Relaxed structures: VSn2SSe5

In a sheet of VSn2SSe5, a fraction x of the V atoms was replaced by Ta. Every composition used one cell of 18 atoms with 2 of these sites, and the atoms and the in-plane lattice relaxed.

A sheet of VSn2SSe5, relaxed in PBE (GPAW):
18
Lattice="0 11.3874 0 -6.5386 0 0 0 0 16.0369" pbc="T T F"
Se -5.497 1.813 6.493
Se -2.228 3.88 6.493
Se -2.228 7.507 6.493
Se -5.497 9.574 6.493
S -2.04 0 6.65
S -5.31 5.694 6.65
V -0.052 0 7.66
V -3.322 5.694 7.66
Sn -3.267 1.897 8.19
Sn -6.537 3.796 8.19
Sn -6.537 7.591 8.19
Sn -3.267 9.49 8.19
Se -4.654 0 9.516
Se -0.939 1.649 9.532
Se -4.208 4.045 9.532
Se -1.385 5.694 9.516
Se -4.208 7.342 9.532
Se -0.939 9.739 9.532

A sheet of VSn2SSe5, relaxed in r2SCAN (VASP):
18
Lattice="0 11.3018 0 -6.4911 0 0 0 0 16.0369" pbc="T T F"
Se -5.458 1.798 6.505
Se -2.212 3.853 6.505
Se -2.212 7.449 6.505
Se -5.458 9.504 6.505
S -2.027 0 6.663
S -5.272 5.651 6.663
V -0.05 0 7.697
V -3.296 5.651 7.697
Sn -3.243 1.882 8.168
Sn -6.488 3.769 8.168
Sn -6.488 7.533 8.168
Sn -3.243 9.42 8.168
Se -4.578 0 9.507
Se -0.954 1.672 9.522
Se -4.2 3.978 9.522
Se -1.332 5.651 9.507
Se -4.2 7.323 9.522
Se -0.954 9.629 9.522

A sheet of VSn2SSe5, relaxed in PBEsol (SIESTA):
18
Lattice="0 11.2974 0 -6.4847 0 0 0 0 16.0369" pbc="T T F"
Se -5.454 1.798 6.482
Se -2.211 3.851 6.482
Se -2.211 7.447 6.482
Se -5.454 9.499 6.482
S -2.013 0 6.646
S -5.255 5.649 6.646
V -0.054 0 7.674
V -3.296 5.649 7.674
Sn -3.243 1.884 8.18
Sn 0 3.765 8.18
Sn 0 7.532 8.18
Sn -3.243 9.414 8.18
Se -4.618 0 9.529
Se -0.931 1.633 9.543
Se -4.173 4.015 9.543
Se -1.375 5.649 9.529
Se -4.173 7.282 9.543
Se -0.931 9.664 9.543

A sheet of TaVSn4S2Se10, relaxed in PBE (GPAW):
18
Lattice="0 11.4633 0 -6.5821 0 0 0 0 16.0785" pbc="T T F"
Se -5.506 1.904 6.446
Se -5.506 9.56 6.446
Se -2.235 3.927 6.542
Se -2.235 7.537 6.542
S -2.13 0 6.599
S -5.331 5.732 6.712
Ta -0.039 0 7.648
V -3.342 5.732 7.733
Sn -3.285 1.938 8.199
Sn -0.009 3.852 8.231
Sn -0.009 7.611 8.231
Sn -3.285 9.525 8.199
Se -4.617 0 9.545
Se -0.957 1.696 9.576
Se -4.252 4.064 9.568
Se -1.418 5.732 9.58
Se -4.252 7.399 9.568
Se -0.957 9.767 9.576

A sheet of TaVSn4S2Se10, relaxed in r2SCAN (VASP):
18
Lattice="0 11.3819 0 -6.5364 0 0 0 0 16.0785" pbc="T T F"
Se -5.468 1.889 6.456
Se -5.468 9.492 6.456
S -2.116 0 6.604
Se -2.22 3.904 6.56
Se -2.22 7.478 6.56
S -5.295 5.691 6.735
Ta -0.041 0 7.668
V -3.317 5.691 7.792
Sn -3.261 1.927 8.175
Sn -0.008 3.833 8.209
Sn -0.008 7.549 8.209
Sn -3.261 9.455 8.175
Se -4.545 0 9.523
Se -0.97 1.714 9.557
Se -4.246 3.993 9.564
Se -1.363 5.691 9.579
Se -4.246 7.389 9.564
Se -0.97 9.667 9.557

A sheet of TaVSn4S2Se10, relaxed in PBEsol (SIESTA):
18
Lattice="0 11.3646 0 -6.5275 0 0 0 0 16.0785" pbc="T T F"
Se -5.462 1.883 6.442
Se -5.462 9.482 6.442
Se -2.218 3.891 6.528
Se -2.218 7.474 6.528
S -2.104 0 6.599
S -5.274 5.682 6.701
Ta -0.043 0 7.654
V -3.316 5.682 7.737
Sn -3.259 1.921 8.198
Sn -0.01 3.817 8.22
Sn -0.01 7.547 8.22
Sn -3.259 9.444 8.198
Se -4.585 0 9.559
Se -0.948 1.679 9.587
Se -4.216 4.035 9.576
Se -1.407 5.682 9.586
Se -4.216 7.33 9.576
Se -0.948 9.685 9.587

A sheet of TaSn2SSe5, relaxed in PBE (GPAW):
18
Lattice="0 11.546 0 -6.6314 0 0 0 0 16.1017" pbc="T T F"
Se -5.539 1.894 6.485
Se -2.223 3.879 6.485
Se -2.223 7.667 6.485
Se -5.539 9.652 6.485
S -2.127 0 6.649
S -5.443 5.773 6.649
Ta -0.037 0 7.71
Ta -3.352 5.773 7.71
Sn -3.32 1.919 8.227
Sn -0.005 3.853 8.227
Sn -0.005 7.692 8.227
Sn -3.32 9.626 8.227
Se -4.681 0 9.596
Se -0.981 1.715 9.599
Se -4.297 4.058 9.599
Se -1.365 5.773 9.596
Se -4.297 7.488 9.599
Se -0.981 9.831 9.599

A sheet of TaSn2SSe5, relaxed in r2SCAN (VASP):
18
Lattice="0 11.469 0 -6.5915 0 0 0 0 16.1017" pbc="T T F"
Se -5.508 1.877 6.502
Se -2.212 3.857 6.502
Se -2.212 7.612 6.502
Se -5.508 9.592 6.502
S -2.114 0 6.664
S -5.409 5.734 6.664
Ta -0.038 0 7.746
Ta -3.334 5.734 7.746
Sn -3.298 1.906 8.204
Sn -0.002 3.829 8.204
Sn -0.002 7.64 8.204
Sn -3.298 9.563 8.204
Se -4.613 0 9.581
Se -0.995 1.737 9.586
Se -4.29 3.997 9.586
Se -1.317 5.734 9.581
Se -4.29 7.471 9.586
Se -0.995 9.732 9.586

A sheet of TaSn2SSe5, relaxed in PBEsol (SIESTA):
18
Lattice="0 11.441 0 -6.5731 0 0 0 0 16.1017" pbc="T T F"
Se -5.492 1.876 6.479
Se -2.206 3.844 6.479
Se -2.206 7.597 6.479
Se -5.492 9.565 6.479
S -2.101 0 6.642
S -5.387 5.72 6.642
Ta -0.04 0 7.706
Ta -3.327 5.72 7.706
Sn -3.291 1.903 8.225
Sn -0.005 3.818 8.225
Sn -0.005 7.623 8.225
Sn -3.291 9.538 8.225
Se -4.644 0 9.605
Se -0.97 1.695 9.607
Se -4.257 4.026 9.607
Se -1.357 5.72 9.605
Se -4.257 7.415 9.607
Se -0.97 9.746 9.607
